Relaxed structures: Mg2AlGa3O8

Shear strain was applied to Mg2AlGa3O8 between [11-20] and [1-100]. The strain is the decrease of the right angle between them, in hundredths of a radian. Indices refer to the conventional cell of the ordered crystal (R-3m). On the cubic axes of the simpler crystal in which Ga and Al aren't told apart, [11-20] is of the type <110> and [1-100] is of the type <211>. Only the atoms relaxed in the strained cells.

Mg2AlGa3O8 (R-3m), relaxed in AM05 (VASP):
{"group": "R-3m", "cell": {"a": 5.891, "c": 14.308}, "sites": [["Al", "3a", 0, 0, 0], ["Ga", "9d", 0, 0.5, 0.5], ["Mg", "6c", 0, 0, 0.3753], ["O", "6c", 0, 0, 0.2384], ["O", "18h", 0.035, 0.5175, 0.7507]]}

Mg2AlGa3O8 (R-3m), relaxed in MS1 (VASP):
{"group": "R-3m", "cell": {"a": 5.889, "c": 14.317}, "sites": [["Al", "3a", 0, 0, 0], ["Ga", "9d", 0, 0.5, 0.5], ["Mg", "6c", 0, 0, 0.3751], ["O", "6c", 0, 0, 0.2385], ["O", "18h", 0.0348, 0.5174, 0.7504]]}

Mg2AlGa3O8 (R-3m), relaxed in N12-SX (VASP):
{"group": "R-3m", "cell": {"a": 5.864, "c": 14.232}, "sites": [["Al", "3b", 0, 0, 0.5], ["Ga", "9e", 0, 0.5, 0], ["Mg", "6c", 0, 0, 0.125], ["O", "6c", 0, 0, 0.2617], ["O", "18h", 0.0353, 0.5176, 0.2505]]}

Mg2AlGa3O8 (R-3m), relaxed in PBEsol+D3 (SIESTA):
{"group": "R-3m", "cell": {"a": 5.9, "c": 14.321}, "sites": [["Al", "3a", 0, 0, 0], ["Ga", "9d", 0, 0.5, 0.5], ["Mg", "6c", 0, 0, 0.3754], ["O", "6c", 0, 0, 0.2385], ["O", "18h", 0.035, 0.5175, 0.7505]]}

Mg2AlGa3O8 (R-3m), +1.5% shear strain between [11-20] and [1-100], relaxed in r2SCAN (our DFT code):
{"group": "P-1", "cell": {"a": 5.825, "b": 5.832, "c": 5.85, "alpha": 89.75, "beta": 60.37, "gamma": 60.11}, "sites": [["Al", "1f", 0.5, 0, 0.5], ["Ga", "1b", 0, 0, 0.5], ["Ga", "1d", 0.5, 0, 0], ["Ga", "1g", 0, 0.5, 0.5], ["Mg", "2i", 0.2488, 0.6247, 0.877], ["O", "2i", 0.0244, 0.2385, 0.2602], ["O", "2i", 0.0348, 0.232, 0.7135], ["O", "2i", 0.4796, 0.7859, 0.2678], ["O", "2i", 0.4801, 0.2345, 0.2666]]}

Mg2AlGa3O8 (R-3m), +1.5% shear strain between [11-20] and [1-100], relaxed in PBEsol (our DFT code):
{"group": "P-1", "cell": {"a": 5.839, "b": 5.847, "c": 5.864, "alpha": 89.75, "beta": 60.38, "gamma": 60.1}, "sites": [["Al", "1f", 0.5, 0, 0.5], ["Ga", "1b", 0, 0, 0.5], ["Ga", "1d", 0.5, 0, 0], ["Ga", "1g", 0, 0.5, 0.5], ["Mg", "2i", 0.249, 0.6246, 0.8771], ["O", "2i", 0.0244, 0.2385, 0.2601], ["O", "2i", 0.0349, 0.232, 0.7137], ["O", "2i", 0.4798, 0.7858, 0.2679], ["O", "2i", 0.4802, 0.2345, 0.2666]]}

Mg2AlGa3O8 (R-3m), +1.5% shear strain between [11-20] and [1-100], relaxed in MS1 (VASP):
{"group": "P-1", "cell": {"a": 5.847, "b": 5.851, "c": 5.872, "alpha": 89.75, "beta": 60.33, "gamma": 60.12}, "sites": [["Al", "1f", 0.5, 0, 0.5], ["Ga", "1b", 0, 0, 0.5], ["Ga", "1d", 0.5, 0, 0], ["Ga", "1g", 0, 0.5, 0.5], ["Mg", "2i", 0.2485, 0.6249, 0.8768], ["O", "2i", 0.0241, 0.2385, 0.2604], ["O", "2i", 0.0353, 0.2319, 0.7142], ["O", "2i", 0.4809, 0.7852, 0.2678], ["O", "2i", 0.4813, 0.2341, 0.2668]]}

Mg2AlGa3O8 (R-3m), +1.5% shear strain between [11-20] and [1-100], relaxed in HSE06 (our DFT code):
{"group": "P-1", "cell": {"a": 5.821, "b": 5.829, "c": 5.847, "alpha": 89.75, "beta": 60.38, "gamma": 60.1}, "sites": [["Al", "1f", 0.5, 0, 0.5], ["Ga", "1b", 0, 0, 0.5], ["Ga", "1d", 0.5, 0, 0], ["Ga", "1g", 0, 0.5, 0.5], ["Mg", "2i", 0.2485, 0.6249, 0.8768], ["O", "2i", 0.0248, 0.2383, 0.2604], ["O", "2i", 0.0348, 0.232, 0.7133], ["O", "2i", 0.4795, 0.7861, 0.2678], ["O", "2i", 0.4799, 0.2345, 0.2666]]}

Mg2AlGa3O8 (R-3m), +1.5% shear strain between [11-20] and [1-100], relaxed in PBEsol+D3 (SIESTA):
{"group": "P-1", "cell": {"a": 5.852, "b": 5.862, "c": 5.877, "alpha": 89.75, "beta": 60.4, "gamma": 60.09}, "sites": [["Al", "1f", 0.5, 0, 0.5], ["Ga", "1b", 0, 0, 0.5], ["Ga", "1d", 0.5, 0, 0], ["Ga", "1g", 0, 0.5, 0.5], ["Mg", "2i", 0.2493, 0.6245, 0.8769], ["O", "2i", 0.0243, 0.2386, 0.26], ["O", "2i", 0.0354, 0.2316, 0.7141], ["O", "2i", 0.4801, 0.7856, 0.2684], ["O", "2i", 0.4805, 0.2344, 0.2669]]}

Mg2AlGa3O8 (R-3m), +3% shear strain between [11-20] and [1-100], relaxed in r2SCAN (our DFT code):
{"group": "P-1", "cell": {"a": 5.794, "b": 5.812, "c": 5.863, "alpha": 60.37, "beta": 89.5, "gamma": 60.4}, "sites": [["Al", "1d", 0.5, 0, 0], ["Ga", "1c", 0, 0.5, 0], ["Ga", "1e", 0.5, 0.5, 0], ["Ga", "1f", 0.5, 0, 0.5], ["Mg", "2i", 0.1246, 0.7472, 0.3787], ["O", "2i", 0.2614, 0.4743, 0.2411], ["O", "2i", 0.2642, 0.0206, 0.2336], ["O", "2i", 0.2693, 0.4638, 0.7871], ["O", "2i", 0.2859, 0.9785, 0.7689]]}

Mg2AlGa3O8 (R-3m), +3% shear strain between [11-20] and [1-100], relaxed in PBEsol (our DFT code):
{"group": "P-1", "cell": {"a": 5.809, "b": 5.826, "c": 5.877, "alpha": 60.38, "beta": 89.5, "gamma": 60.39}, "sites": [["Al", "1d", 0.5, 0, 0], ["Ga", "1c", 0, 0.5, 0], ["Ga", "1e", 0.5, 0.5, 0], ["Ga", "1f", 0.5, 0, 0.5], ["Mg", "2i", 0.1245, 0.7474, 0.3788], ["O", "2i", 0.2613, 0.4743, 0.2412], ["O", "2i", 0.2642, 0.0205, 0.2335], ["O", "2i", 0.2694, 0.4637, 0.7868], ["O", "2i", 0.2857, 0.9786, 0.769]]}

Mg2AlGa3O8 (R-3m), +3% shear strain between [11-20] and [1-100], relaxed in MS1 (VASP):
{"group": "P-1", "cell": {"a": 5.813, "b": 5.834, "c": 5.885, "alpha": 60.34, "beta": 89.5, "gamma": 60.41}, "sites": [["Al", "1d", 0.5, 0, 0], ["Ga", "1c", 0, 0.5, 0], ["Ga", "1e", 0.5, 0.5, 0], ["Ga", "1f", 0.5, 0, 0.5], ["Mg", "2i", 0.1248, 0.7469, 0.3784], ["O", "2i", 0.2614, 0.4748, 0.2408], ["O", "2i", 0.2648, 0.0193, 0.2334], ["O", "2i", 0.2692, 0.4634, 0.7864], ["O", "2i", 0.2852, 0.9799, 0.7687]]}

Mg2AlGa3O8 (R-3m), +3% shear strain between [11-20] and [1-100], relaxed in HSE06 (our DFT code):
{"group": "P-1", "cell": {"a": 5.791, "b": 5.809, "c": 5.86, "alpha": 60.38, "beta": 89.5, "gamma": 60.39}, "sites": [["Al", "1d", 0.5, 0, 0], ["Ga", "1c", 0, 0.5, 0], ["Ga", "1e", 0.5, 0.5, 0], ["Ga", "1f", 0.5, 0, 0.5], ["Mg", "2i", 0.1247, 0.747, 0.3784], ["O", "2i", 0.2616, 0.474, 0.2409], ["O", "2i", 0.2643, 0.0207, 0.2336], ["O", "2i", 0.2692, 0.4638, 0.7873], ["O", "2i", 0.2861, 0.9784, 0.7689]]}

Mg2AlGa3O8 (R-3m), +3% shear strain between [11-20] and [1-100], relaxed in PBEsol+D3 (SIESTA):
{"group": "P-1", "cell": {"a": 5.823, "b": 5.839, "c": 5.89, "alpha": 60.4, "beta": 89.5, "gamma": 60.38}, "sites": [["Al", "1d", 0.5, 0, 0], ["Ga", "1c", 0, 0.5, 0], ["Ga", "1e", 0.5, 0.5, 0], ["Ga", "1f", 0.5, 0, 0.5], ["Mg", "2i", 0.1244, 0.7477, 0.3786], ["O", "2i", 0.2613, 0.4743, 0.2414], ["O", "2i", 0.2643, 0.0205, 0.2331], ["O", "2i", 0.2698, 0.4631, 0.7864], ["O", "2i", 0.2855, 0.9787, 0.7696]]}

Mg2AlGa3O8 (R-3m), +4.5% shear strain between [11-20] and [1-100], relaxed in r2SCAN (our DFT code):
{"group": "P-1", "cell": {"a": 5.756, "b": 5.799, "c": 5.871, "alpha": 60.46, "beta": 61.95, "gamma": 60.69}, "sites": [["Al", "1c", 0, 0.5, 0], ["Ga", "1a", 0, 0, 0], ["Ga", "1b", 0, 0, 0.5], ["Ga", "1d", 0.5, 0, 0], ["Mg", "2i", 0.3756, 0.374, 0.3804], ["O", "2i", 0.2141, 0.7527, 0.77], ["O", "2i", 0.2294, 0.2499, 0.7877], ["O", "2i", 0.237, 0.245, 0.2338], ["O", "2i", 0.2388, 0.7844, 0.2425]]}

Mg2AlGa3O8 (R-3m), +4.5% shear strain between [11-20] and [1-100], relaxed in PBEsol (our DFT code):
{"group": "P-1", "cell": {"a": 5.771, "b": 5.813, "c": 5.886, "alpha": 60.45, "beta": 61.95, "gamma": 60.68}, "sites": [["Al", "1c", 0, 0.5, 0], ["Ga", "1a", 0, 0, 0], ["Ga", "1b", 0, 0, 0.5], ["Ga", "1d", 0.5, 0, 0], ["Mg", "2i", 0.3757, 0.3736, 0.3805], ["O", "2i", 0.2143, 0.7524, 0.7701], ["O", "2i", 0.2293, 0.2504, 0.7874], ["O", "2i", 0.2371, 0.2451, 0.2337], ["O", "2i", 0.2389, 0.7843, 0.2426]]}

Mg2AlGa3O8 (R-3m), +4.5% shear strain between [11-20] and [1-100], relaxed in AM05 (VASP):
{"group": "P-1", "cell": {"a": 5.777, "b": 5.82, "c": 5.893, "alpha": 60.45, "beta": 61.95, "gamma": 60.69}, "sites": [["Al", "1c", 0, 0.5, 0], ["Ga", "1a", 0, 0, 0], ["Ga", "1b", 0, 0, 0.5], ["Ga", "1d", 0.5, 0, 0], ["Mg", "2i", 0.3757, 0.3739, 0.3804], ["O", "2i", 0.2143, 0.7523, 0.7701], ["O", "2i", 0.2294, 0.2504, 0.7873], ["O", "2i", 0.2369, 0.2453, 0.2336], ["O", "2i", 0.2388, 0.7844, 0.2425]]}

Mg2AlGa3O8 (R-3m), +4.5% shear strain between [11-20] and [1-100], relaxed in MS1 (VASP):
{"group": "P-1", "cell": {"a": 5.775, "b": 5.822, "c": 5.891, "alpha": 60.48, "beta": 61.95, "gamma": 60.71}, "sites": [["Al", "1c", 0, 0.5, 0], ["Ga", "1a", 0, 0, 0], ["Ga", "1b", 0, 0, 0.5], ["Ga", "1d", 0.5, 0, 0], ["Mg", "2i", 0.3754, 0.3745, 0.3801], ["O", "2i", 0.2148, 0.7516, 0.7696], ["O", "2i", 0.2297, 0.2509, 0.787], ["O", "2i", 0.2363, 0.2466, 0.2336], ["O", "2i", 0.2387, 0.7842, 0.2421]]}

Mg2AlGa3O8 (R-3m), +4.5% shear strain between [11-20] and [1-100], relaxed in HSE06 (our DFT code):
{"group": "P-1", "cell": {"a": 5.753, "b": 5.796, "c": 5.869, "alpha": 60.45, "beta": 61.95, "gamma": 60.69}, "sites": [["Al", "1c", 0, 0.5, 0], ["Ga", "1a", 0, 0, 0], ["Ga", "1b", 0, 0, 0.5], ["Ga", "1d", 0.5, 0, 0], ["Mg", "2i", 0.3755, 0.3745, 0.38], ["O", "2i", 0.2139, 0.7528, 0.7699], ["O", "2i", 0.2295, 0.2497, 0.7879], ["O", "2i", 0.2369, 0.245, 0.2337], ["O", "2i", 0.2386, 0.785, 0.2423]]}

Mg2AlGa3O8 (R-3m), +4.5% shear strain between [11-20] and [1-100], relaxed in N12-SX (VASP):
{"group": "P-1", "cell": {"a": 5.75, "b": 5.79, "c": 5.865, "alpha": 60.44, "beta": 61.95, "gamma": 60.67}, "sites": [["Al", "1c", 0, 0.5, 0], ["Ga", "1a", 0, 0, 0], ["Ga", "1b", 0, 0, 0.5], ["Ga", "1d", 0.5, 0, 0], ["Mg", "2i", 0.3753, 0.3747, 0.38], ["O", "2i", 0.2143, 0.7516, 0.7702], ["O", "2i", 0.2293, 0.2508, 0.7874], ["O", "2i", 0.2363, 0.2462, 0.2333], ["O", "2i", 0.2387, 0.7848, 0.2423]]}

Mg2AlGa3O8 (R-3m), +4.5% shear strain between [11-20] and [1-100], relaxed in PBEsol+D3 (SIESTA):
{"group": "P-1", "cell": {"a": 5.785, "b": 5.826, "c": 5.901, "alpha": 60.44, "beta": 61.95, "gamma": 60.67}, "sites": [["Al", "1c", 0, 0.5, 0], ["Ga", "1a", 0, 0, 0], ["Ga", "1b", 0, 0, 0.5], ["Ga", "1d", 0.5, 0, 0], ["Mg", "2i", 0.3758, 0.3735, 0.3803], ["O", "2i", 0.2145, 0.7517, 0.7708], ["O", "2i", 0.2288, 0.2516, 0.7868], ["O", "2i", 0.2371, 0.2454, 0.2333], ["O", "2i", 0.239, 0.7841, 0.2428]]}
